Relaxed structures: Ca3Mg

In Ca3Mg, every Mg atom was replaced by Cd or In. Each began in the structure of Ca3Mg, and the atoms and the lattice relaxed within its symmetry.

Ca3Mg (Fm-3m), unstable to distortion according to a learned potential, relaxed in PBE (Quantum ESPRESSO):
{"group": "Fm-3m", "cell": {"a": 8.313}, "sites": [["Ca", "4b", 0, 0, 0.5], ["Ca", "8c", 0.25, 0.25, 0.25], ["Mg", "4a", 0, 0, 0]]}

Ca3Cd (Fm-3m), unstable to distortion according to a learned potential, relaxed in PBE (Quantum ESPRESSO):
{"group": "Fm-3m", "cell": {"a": 8.105}, "sites": [["Ca", "4b", 0, 0, 0.5], ["Ca", "8c", 0.25, 0.25, 0.25], ["Cd", "4a", 0, 0, 0]]}

Ca3In (Fm-3m), relaxed in PBE (Quantum ESPRESSO):
{"group": "Fm-3m", "cell": {"a": 8.058}, "sites": [["Ca", "4b", 0, 0, 0.5], ["Ca", "8c", 0.25, 0.25, 0.25], ["In", "4a", 0, 0, 0]]}
